Relaxed structures: TiTaMo

Shear strain was applied to TiTaMo between [100] and [001]. The strain is the decrease of the right angle between them, in hundredths of a radian. Indices refer to the conventional cell of the ordered crystal (Imma). On the cubic axes of the simpler crystal in which Ti and Mo aren't told apart, [001] is of the type <100> and [100] is of the type <110>. Only the atoms relaxed in the strained cells.

TiTaMo (Imma), +1.8% shear strain between [100] and [001], relaxed in PBEsol (VASP):
{"group": "C2/m", "cell": {"a": 8.828, "b": 5.32, "c": 5.074, "beta": 124.04}, "sites": [["Mo", "2b", 0, 0.5, 0], ["Mo", "2d", 0, 0.5, 0.5], ["Ta", "4i", 0.1246, 0, 0.8751], ["Ti", "4f", 0.25, 0.25, 0.5]]}

TiTaMo (Imma), +3.6% shear strain between [100] and [001], relaxed in PBEsol (VASP):
{"group": "C2/m", "cell": {"a": 8.753, "b": 5.32, "c": 5.075, "beta": 123.34}, "sites": [["Mo", "2b", 0, 0.5, 0], ["Mo", "2d", 0, 0.5, 0.5], ["Ta", "4i", 0.1246, 0, 0.8757], ["Ti", "4f", 0.25, 0.25, 0.5]]}

TiTaMo (Imma), +5.4% shear strain between [100] and [001], relaxed in PBEsol (VASP):
{"group": "C2/m", "cell": {"a": 8.679, "b": 5.32, "c": 5.076, "beta": 122.64}, "sites": [["Mo", "2b", 0, 0.5, 0], ["Mo", "2d", 0, 0.5, 0.5], ["Ta", "4i", 0.1247, 0, 0.8764], ["Ti", "4f", 0.25, 0.25, 0.5]]}
